Relaxed structures: Ge5SiN8

In Ge5SiN8, one Ge atom in 10 (site 1 of 5) was replaced by Al, Ga or Sb. All runs used one cell of 28 atoms, in which the atoms and the lattice relaxed.

Al substituting for Ge (site 1 of 5) in Ge5SiN8 (Pm), 1 in 10, spin-polarized, relaxed in PBE (VASP):
28
Lattice="0 -6.1415 0 8.0793 0 -0.0109 -4.0491 3.0708 6.9826" pbc="T T T"
N 2.587 -4.606 0.289
N 2.589 -1.535 0.284
Si 2.56 -3.061 1.221
Si 2.56 -0.009 1.221
Ge 5.731 -3.085 1.634
Ge 5.731 0.014 1.634
N 6.608 -4.606 2.115
N 6.611 -1.535 2.122
N 1.159 -3.07 2.231
N 1.159 -0.001 2.231
N 3.976 -3.063 2.277
N 3.976 -0.008 2.277
Al 0.273 -4.606 2.78
Ge 0.302 -1.535 2.755
Ge 3.776 -3.073 4.124
Ge 3.776 0.002 4.124
N -0.003 -1.535 4.629
N -0.012 1.535 4.639
N 2.925 -1.535 4.659
N 2.921 1.535 4.66
N -2.606 -3.072 4.902
N -2.606 0.001 4.902
Ge -1.711 -1.535 5.401
Ge -1.695 1.535 5.4
Ge 1.454 -1.535 5.776
Ge 1.433 1.535 5.77
N 1.476 -3.071 6.774
N 1.476 0.001 6.774

Ga substituting for Ge (site 1 of 5) in Ge5SiN8 (Pm), 1 in 10, spin-polarized, relaxed in PBE (VASP):
28
Lattice="0 -6.1566 0 8.1065 0 -0.017 -4.0679 3.0783 6.9921" pbc="T T T"
N 2.601 -4.617 0.287
N 2.614 -1.539 0.275
Si 2.579 -3.064 1.212
Si 2.579 -0.015 1.212
Ge 5.732 -3.086 1.633
Ge 5.732 0.008 1.633
N 6.574 -4.617 2.134
N 6.621 -1.539 2.124
N 1.171 -3.043 2.207
N 1.171 -0.035 2.207
N 3.982 -3.064 2.278
N 3.982 -0.014 2.278
Ga 0.281 -4.617 2.772
Ge 0.289 -1.539 2.752
Ge 3.786 -3.079 4.126
Ge 3.786 0.001 4.126
N -0.004 -1.539 4.629
N 2.938 -1.539 4.67
N -0.015 1.539 4.678
N 2.931 1.539 4.664
N -2.618 -3.078 4.91
N -2.618 0 4.91
Ge -1.716 -1.539 5.404
Ge -1.712 1.539 5.408
Ge 1.457 -1.539 5.778
Ge 1.447 1.539 5.783
N 1.484 -3.077 6.78
N 1.484 -0.001 6.78

Sb substituting for Ge (site 1 of 5) in Ge5SiN8 (Pm), 1 in 10, relaxed in PBE (VASP):
28
Lattice="0 -6.2439 0 8.121 0 -0.0726 -4.1235 3.122 7.0894" pbc="T T T"
N 2.68 -1.561 0.239
N 2.624 -4.683 0.257
Si 2.63 -3.089 1.155
Si 2.63 -0.033 1.155
Ge 5.703 -3.125 1.63
Ge 5.703 0.003 1.63
N 1.151 -2.979 2.071
N 6.579 -1.561 2.143
N 1.151 -0.143 2.071
N 6.515 -4.683 2.196
N 3.964 -3.112 2.275
N 3.964 -0.01 2.275
Ge 0.241 -1.561 2.793
Sb 0.36 -4.683 2.886
Ge 3.741 -3.118 4.124
Ge 3.741 -0.004 4.124
N 2.871 -1.561 4.64
N 2.812 1.561 4.598
N -0.032 -1.561 4.665
N -0.074 1.561 4.884
N -2.694 -3.122 5.008
N -2.694 0 5.008
Ge -1.758 -1.561 5.452
Ge -1.806 1.561 5.497
Ge 1.435 -1.561 5.826
Ge 1.446 1.561 5.913
N 1.541 -3.102 6.862
N 1.541 -0.02 6.862
